SrPdAlSi2 (I-4m2)

SrPdAlSi2 was built from CaPdAlSi2 (I-4m2) by replacing Ca by Sr.

How was it computed?
The geometry is from r2SCAN (our DFT code, 500 eV cutoff) under symmetry constraints. Values from PBEsol (our DFT code) follow a separate relaxation.

Computing times, on virtual CPUs of a shared Intel Xeon server
Method | k-points | One run
r2SCAN (our DFT code) | 10×10×10 | 2 min on 1 CPU
PBEsol (our DFT code) | 10×10×10 | 66 s on 1 CPU
r2SCAN+rVV10 (VASP) | 10×10×10 | not given
HSE06 (our DFT code) | 8×8×8 | 1.8 min on 4 CPUs
One run is the wall time to compute the 5-atom cell from scratch, at fixed geometry with those k-points, plus any analysis of its bands, orbitals and charges, which differs between methods.

The plasma energy is the unscreened one, from the bands' slopes on the Fermi surface, which was sampled on a fine grid of its own, and not on the k-mesh. It is not the plasmon's energy, which is shifted by transitions between bands. Among metals that have been measured, Drude fits to optical data mostly come within 10% of such values for simple and noble metals. They are up to about 40% lower for transition metals and their compounds, and lower still for strongly correlated ones. The mean over directions is a root mean square. The resistivity is only the part that phonons cause in a perfect, ordered crystal, by the Boltzmann equation with harmonic phonons and no thermal expansion. In tests, half of 74 compounds measured 1.1 to 2 times r2SCAN's value, or 1.2 to 2.1 times PBEsol's, in part from their defects. A quarter measured more, carbides often several times as much, and a few about a third less than was computed. The mean over directions is the inverse of the mean conductivity, and is near a polycrystal's value.

Where are the atoms?
data_SrPdAlSi2
_symmetry_space_group_name_H-M 'I-4m2'
_symmetry_Int_Tables_number 119
_cell_length_a 4.199
_cell_length_b 4.199
_cell_length_c 10.572
_cell_angle_alpha 90
_cell_angle_beta 90
_cell_angle_gamma 90
loop_
_atom_site_label
_atom_site_fract_x
_atom_site_fract_y
_atom_site_fract_z
Al1 0 0.5 0.25
Si1 0 0 0.3847
Sr1 0 0 0
Pd1 0.5 0 0.25

What does the calculation predict?
Method | Formation energy (eV/atom) | Volume per atom (Å³) | Resistivity from phonons at 300 K (mean over directions), in μΩ cm | Drude plasma energy (mean over directions), in eV
r2SCAN | −0.629 | 18.64 | 21.2 | 4.44
PBEsol | −0.648 | 18.20 | 17.0 | 4.32

It has no band gap in r2SCAN. It has none in HSE06 either.

What is known of its stability?
At 0 K, r2SCAN finds no imaginary vibration in a supercell of 320 atoms, though the machine-learned potential SevenNet-0 finds it unstable, with imaginary vibration at the zone centre (down to 50i cm⁻¹).